Relaxed structures: ZrTiO4

One point defect at a time was put into ZrTiO4: Ti-on-Zr antisite; Ti interstitial. The perfect cell has 24 atoms. Its lattice was held, and the atoms relaxed.

A neutral Ti-on-Zr antisite in ZrTiO4 (Pmc21), 24-atom cell, relaxed in PBEsol:
24
Lattice="-3.8531 0 -6.1253 3.8531 0 -6.1253 0 -9.3563 0" pbc="T T T"
O -0.006 -6.431 -12.111
O -0.017 -0.022 -10.748
Zr -1.927 -3.551 -9.175
Ti 1.927 -3.462 -9.176
Ti 0.009 -1.003 -9.198
O 0.051 -2.961 -9.097
O 1.927 -4.619 -7.784
O -0.015 -0.033 -7.679
O -1.927 -4.748 -7.626
O 1.927 -7.953 -6.256
O -1.927 -7.952 -6.155
Zr 1.927 -5.795 -6.21
Ti 0.001 -8.408 -6.136
O 0.006 -6.431 -5.986
Zr -1.927 -5.794 -6.01
O 1.927 -4.611 -4.67
O 0.017 -0.022 -4.623
O -1.927 -4.49 -4.515
O -1.927 -1.433 -3.125
O 1.927 -1.44 -3.117
Ti -0.009 -1.003 -3.073
O -0.051 -2.961 -2.971
O 0.015 -0.033 -1.553
Ti -0.001 -8.408 -0.011

A neutral Ti interstitial in ZrTiO4 (Pmc21), 24-atom cell, spin-polarized, relaxed in PBEsol:
25
Lattice="-3.8531 0 -6.1253 3.8531 0 -6.1253 0 -9.3563 0" pbc="T T T"
Ti 0.054 -8.276 -12.113
O -0.012 -6.285 -12.114
O 0.015 -9.074 -10.507
O 0.002 -2.901 -9.181
O 1.927 -1.277 -9.104
Ti -0.066 -0.92 -9.15
O 1.927 -4.972 -8.156
O -1.927 -4.962 -8.127
O -0.06 -0.111 -7.465
Ti 1.927 -0.264 -7.377
O 1.927 -7.89 -6.385
Zr 1.927 -5.722 -6.375
Zr -1.927 -5.717 -6.341
O -1.927 -7.826 -6.213
Ti -0.054 -8.276 -5.988
O 0.012 -6.285 -5.989
O -1.927 -4.216 -5.065
O 1.927 -4.233 -5.103
O -0.015 -9.074 -4.382
Zr -1.927 -3.481 -3.289
Zr 1.927 -3.501 -3.314
O -0.002 -2.901 -3.056
O 1.927 -1.37 -3.134
Ti 0.066 -0.92 -3.025
O 0.06 -0.111 -1.34
